Relaxed structures: PtCuAsS2

In PtCuAsS2, one Pt atom in 6 was replaced by Ni or Sb. All runs used one cell of 30 atoms, in which the atoms and the lattice relaxed.

Ni substituting for Pt in PtCuAsS2 (Cmc21), 1 in 6, relaxed in PBEsol:
30
Lattice="-3.7287 0.0041 5.8058 -7.4548 -0.0042 -5.8041 -5.5919 -7.8077 -0.0047" pbc="T T T"
Cu -13.044 -7.022 -4.452
Pt -9.299 -2.732 -4.39
S -11.184 -6 -3.682
S -7.394 -1.322 -3.728
As -5.597 -3.616 -2.208
As -9.314 -3.628 -2.116
Cu -3.733 -0.818 -1.571
Pt -11.178 -5.067 -1.485
Pt -7.454 -5.065 -1.497
Cu -7.484 -0.83 -1.543
S -13.05 -6.529 -0.831
S -9.318 -6.534 -0.83
S -5.596 -1.811 -0.788
S -9.316 -1.847 -0.684
As -3.729 -4.157 0.766
As -11.114 -4.129 0.787
As -7.524 -4.127 0.774
Cu -13.051 -7.021 1.354
Cu -9.319 -6.996 1.359
Ni -9.32 -2.717 1.408
Pt -5.612 -2.73 1.407
S -11.187 -5.998 2.113
S -7.451 -5.991 2.108
S -7.525 -1.323 2.058
S -3.722 -1.281 2.093
As -5.592 -3.63 3.674
Pt -7.463 -5.059 4.302
Cu -3.696 -0.824 4.288
S -9.319 -6.513 4.969
S -5.592 -1.794 5.029

Sb substituting for Pt in PtCuAsS2 (Cmc21), 1 in 6, relaxed in PBEsol:
30
Lattice="-3.7875 -0.0224 5.9254 -7.5857 0.0192 -5.9323 -5.6889 -7.8902 0.0247" pbc="T T T"
Cu -13.277 -6.975 -4.544
Pt -9.494 -2.763 -4.485
S -11.367 -6.06 -3.756
S -7.713 -1.166 -3.81
As -9.483 -3.707 -2.181
As -5.683 -3.741 -2.015
Cu -7.521 -0.831 -1.602
Pt -7.585 -5.162 -1.479
Pt -11.39 -5.149 -1.523
Cu -3.796 -0.842 -1.529
S -9.49 -1.732 -0.989
S -13.252 -6.613 -0.839
S -9.501 -6.603 -0.827
S -5.685 -1.856 -0.748
As -11.478 -4.288 0.76
As -7.474 -4.307 0.801
As -3.787 -4.227 0.82
Cu -9.488 -7.065 1.379
Cu -13.256 -7.015 1.376
Pt -5.674 -2.788 1.483
Sb -9.47 -2.635 1.451
S -3.803 -1.298 2.095
S -11.365 -6.076 2.185
S -7.605 -6.101 2.219
S -7.431 -1.185 2.179
As -5.689 -3.723 3.778
Cu -3.854 -0.842 4.286
Pt -7.565 -5.177 4.464
S -9.478 -6.638 5.1
S -5.686 -1.866 5.137

Sb substituting for Pt in PtCuAsS2 (Cmc21), 1 in 6, relaxed in r2SCAN:
30
Lattice="-3.7976 -0.0163 5.9702 -7.6033 0.0139 -5.9754 -5.7021 -7.9824 0.0176" pbc="T T T"
Cu -13.308 -7.079 -4.589
Pt -9.52 -2.818 -4.513
S -11.394 -6.109 -3.789
S -7.712 -1.192 -3.847
As -9.506 -3.743 -2.186
As -5.695 -3.774 -2.019
Cu -7.539 -0.826 -1.626
Cu -3.804 -0.836 -1.561
Pt -11.419 -5.192 -1.527
Pt -7.599 -5.203 -1.483
S -9.51 -1.784 -0.987
S -13.286 -6.693 -0.854
S -9.521 -6.682 -0.844
S -5.698 -1.899 -0.758
As -7.493 -4.357 0.811
As -11.51 -4.341 0.772
As -3.796 -4.282 0.835
Cu -9.51 -7.162 1.371
Cu -13.289 -7.111 1.376
Pt -5.685 -2.836 1.499
Sb -9.497 -2.679 1.472
S -3.813 -1.31 2.107
S -11.393 -6.119 2.19
S -7.621 -6.142 2.223
S -7.473 -1.207 2.179
As -5.703 -3.754 3.814
Cu -3.861 -0.832 4.308
Pt -7.585 -5.212 4.504
S -9.501 -6.715 5.129
S -5.702 -1.905 5.165
